Crystal record: CdAl2SiO6 (P-6m2)

This crystal was modelled from CdIn2SiO6 (P-6m2; itself made from InGaO3 by substitution) by replacing In by Al.

Method
We optimised the atoms and lattice with plane-wave PBEsol in VASP, keeping the symmetry. For comparison we relaxed it with the machine-learned potential SevenNet-l3i5.

Computing times, on virtual CPUs of a shared server
Method | k-points | One run
PBEsol (VASP) | 12×12×3 | 78 s on 1 CPU
SevenNet-l3i5 | n/a | under 1 s on 1 CPU
One run is the wall time to compute the 10-atom cell from scratch, at fixed geometry with those k-points, plus any analysis of its bands, orbitals and charges, which differs between methods.

A machine-learned potential finds that this structure, once disturbed, distorts and gains at least 374 meV per atom. The density of states is a broadened average over interpolated bands, and can be 20% or more from the value at the Fermi level itself.

Structure
{"space_group": "P-6m2 (No. 187)", "abc_angstrom": [3.241, 3.241, 12.358], "angles": [90, 90, 120], "sites": [["O", "2h", 0.3333, 0.6667, 0.2217], ["O", "2i", 0.6667, 0.3333, 0.3641], ["O", "1a", 0, 0, 0], ["O", "1b", 0, 0, 0.5], ["Si", "1f", 0.6667, 0.3333, 0.5], ["Cd", "1c", 0.3333, 0.6667, 0], ["Al", "2g", 0, 0, 0.2686]]}

Properties
Formation energy (eV/atom): PBEsol gives −2.018, SevenNet-l3i5 gives −1.917
Volume per atom (Å³): PBEsol gives 11.24, SevenNet-l3i5 gives 12.29
Density of states at E_F (states/eV per atom): PBEsol gives 0.06

It has no band gap in PBEsol, and the states at the Fermi level are mainly O p and Cd d.

Stability
At 0 K, SevenNet-l3i5 finds it unstable against strain.